Tetragonal NbZnPt2 from first principles

This crystal was modelled from NbPt (P4/mmm) by replacing 50% of the Nb by Zn in an ordered pattern.

Method
Structure relaxed by r2SCAN in our DFT code. Also run on that structure: RPA@r2SCAN (VASP). Relaxed separately: the hybrid HSE06 (our DFT code) and PBEsol (our DFT code).

Computing times, on virtual CPUs of a shared AMD EPYC server
Method | k-points | One run
r2SCAN (our DFT code) | 10×10×9 | 37 s on 1 CPU
r2SCAN (VASP) | 10×10×9 | not given
PBEsol (our DFT code) | 10×10×9 | 20 s on 1 CPU
r2SCAN+SOC (VASP) | 10×10×9 | not given
r2SCAN+rVV10 (our DFT code) | 10×10×9 | 21 s on 1 CPU
MS-B86bl (VASP) | 10×10×9 | not given
HSE06 (our DFT code) | 8×8×7 | 51 s on 2 CPUs
RPA@r2SCAN (VASP) | n/a | not given
PBEsol+DMFT (w2dynamics) | 14×14×14 | not given
One run is the wall time to compute the 4-atom cell from scratch, at fixed geometry with those k-points, plus any analysis of its bands, orbitals and charges, which differs between methods. The RPA's time for a cell covers about twenty starts of its program, on the primitive cell and several k-meshes, which count as one run. DMFT's k-points and times are for primitive cells, which can have fewer atoms, and one run covers its bands and all the iterations of its loop.

The RPA's numerical error is about 5 meV per atom in a crystal with a clear gap and 15 in one without, or at times three times that, so it doesn't resolve smaller differences. The Fermi velocity is from interpolated bands, which at times puts it 10 to 20% too low. HSE06 tends to make a metal's bands too wide and its moments too large, so a GGA is often nearer to measurement. The density of states is a broadened average over interpolated bands, and can be 20% or more from the value at the Fermi level itself.

Structure
The crystal is tetragonal (P4/mmm). Its primitive cell in POSCAR format:
NbZnPt2
1.0
2.8044 -2.8044 0
2.8044 2.8044 0
0 0 3.939
Zn Nb Pt
1 1 2
Direct
0 0 0
0.5 0.5 0
0 0.5 0.5
0.5 0 0.5

Properties
Property | r2SCAN | HSE06 | PBEsol | RPA@r2SCAN
Formation energy (eV/atom) | −0.408 | −0.459 | −0.364 | −0.396
Volume per atom (Å³) | 15.49 | 15.42 | 15.22 | n/a
Bulk modulus (GPa) | n/a | 220 | 226 | n/a
Density of states at E_F (states/eV per atom) | 0.70 | 0.42 | 0.78 | n/a
Shear modulus (GPa) | n/a | n/a | 57 | n/a
Debye temperature from elasticity (K) | n/a | n/a | 266 | n/a
Highest phonon at Γ (cm⁻¹) | 217 | 228 | 219 | n/a
Mean Fermi velocity (10⁵ m/s) | 3.6 | 4.8 | 3.3 | n/a

It has no band gap in r2SCAN, and the states at the Fermi level are mainly Nb d and Pt d. It has none in HSE06 either. mBEEF in the program VASP has no result, as its relaxation didn't settle in 14 steps. Dynamical mean-field theory (PBEsol+DMFT in w2dynamics; U = 3 eV and J = 0.48 eV on Nb d) describes the paramagnet at 600 K. Such results depend on U and J. The paramagnet is a Fermi liquid. It has a mass enhancement of 1.1 and no large unscreened d moment.

Stability
At 0 K, r2SCAN finds no imaginary vibration at the zone centre.